RbLiO6 (C2/m)

This crystal was built from RbKO6 (C2/m) by replacing K by Li.

Method
r2SCAN: meta-GGA DFT (our DFT code), gave the structure
HSE06: hybrid DFT (our DFT code), relaxed for itself
PBEsol: plane-wave DFT (our DFT code), relaxed for itself

Computing times, on virtual CPUs of a shared Intel Xeon server
Method | k-points | One run
r2SCAN (our DFT code) | 9×9×6 | 2.1 min on 2 CPUs
PBEsol (our DFT code) | 9×9×6 | 2.7 min on 1 CPU
r2SCAN (our DFT code, second run) | 9×9×6 | 2.1 min on 1 CPU
HSE06 (our DFT code) | 7×7×5 | 3.9 min on 2 CPUs
One run is the wall time to compute the 8-atom cell from scratch, at fixed geometry with those k-points, plus any analysis of its bands, orbitals and charges, which differs between methods.

A machine-learned potential finds that this structure, once disturbed, distorts and gains at least 74 meV per atom. HSE06 tends to make a metal's bands too wide and its moments too large, so a GGA is often nearer to measurement. The density of states is a broadened average over interpolated bands, and can be 20% or more from the value at the Fermi level itself.

Structure
data_RbLiO6
_symmetry_space_group_name_H-M 'C2/m'
_symmetry_Int_Tables_number 12
_cell_length_a 6.214
_cell_length_b 5.501
_cell_length_c 6.567
_cell_angle_alpha 90
_cell_angle_beta 94.28
_cell_angle_gamma 90
loop_
_atom_site_label
_atom_site_fract_x
_atom_site_fract_y
_atom_site_fract_z
O1 0.1682 0 0.4124
O2 0.1727 0 0.607
O3 0.4538 0 0.0869
Li1 0 0.5 0.5
Rb1 0 0 0

Stability
At 0 K, r2SCAN finds it unstable, with imaginary vibration at the zone centre (down to 201i cm⁻¹).

Properties
Property | Method and value
Formation energy (eV/atom) | r2SCAN gives −0.486, HSE06 gives −0.218, PBEsol gives −0.575
Volume per atom (Å³) | r2SCAN gives 13.99, HSE06 gives 14.70, PBEsol gives 13.85
Density of states at E_F (states/eV per atom) | r2SCAN gives 1.40, HSE06 gives 0.69, PBEsol gives 1.35
Highest phonon at Γ (cm⁻¹) | r2SCAN gives 1351, HSE06 gives 1405, PBEsol gives 1326

It has no band gap in r2SCAN, and the states at the Fermi level are mainly O p. It has none in HSE06 either. The machine-learned potential MACE-MPA-0 disagrees on the formation energy, giving −0.789 eV/atom. The hybrid HSE06 in the program VASP has no result, as it failed a test of convergence.